Relaxed structures: GeO2

Biaxial strain was applied to GeO2 in the (001) plane. Positive strain is tensile. The atoms and the rest of the lattice relaxed, so that the only stress is the imposed one.

GeO2 (C2221), -2% biaxial strain in the (001) plane, relaxed in PBEsol (VASP):
{"group": "C222_1", "cell": {"a": 4.933, "b": 8.845, "c": 8.697}, "sites": [["Ge", "8c", 0.115, 0.3381, 0.565], ["O", "4a", 0.2147, 0, 0], ["O", "4b", 0, 0.367, 0.75], ["O", "8c", 0.1514, 0.3105, 0.0659]]}

GeO2 (C2221), -1% biaxial strain in the (001) plane, relaxed in PBEsol (VASP):
{"group": "C222_1", "cell": {"a": 4.984, "b": 8.936, "c": 8.659}, "sites": [["Ge", "8c", 0.1142, 0.3379, 0.5641], ["O", "4a", 0.2215, 0, 0], ["O", "4b", 0, 0.3659, 0.75], ["O", "8c", 0.1503, 0.3073, 0.0661]]}

GeO2 (C2221), +1% biaxial strain in the (001) plane, relaxed in PBEsol (VASP):
{"group": "C222_1", "cell": {"a": 5.084, "b": 9.116, "c": 8.599}, "sites": [["Ge", "8c", 0.1116, 0.3375, 0.5624], ["O", "4a", 0.2367, 0, 0], ["O", "4b", 0, 0.3631, 0.75], ["O", "8c", 0.1489, 0.3006, 0.0659]]}

GeO2 (C2221), +2% biaxial strain in the (001) plane, relaxed in PBEsol (VASP):
{"group": "C222_1", "cell": {"a": 5.135, "b": 9.207, "c": 8.579}, "sites": [["Ge", "8c", 0.1096, 0.3373, 0.5616], ["O", "4a", 0.2453, 0, 0], ["O", "4b", 0, 0.3615, 0.75], ["O", "8c", 0.1488, 0.2972, 0.0654]]}

GeO2 (C2221), +2% biaxial strain in the (001) plane, other dimensions held, relaxed in PBEsol (VASP):
{"group": "C222_1", "cell": {"a": 5.135, "b": 9.207, "c": 8.623}, "sites": [["Ge", "8c", 0.1069, 0.3373, 0.5618], ["O", "4a", 0.2486, 0, 0], ["O", "4b", 0, 0.361, 0.75], ["O", "8c", 0.1525, 0.2978, 0.064]]}
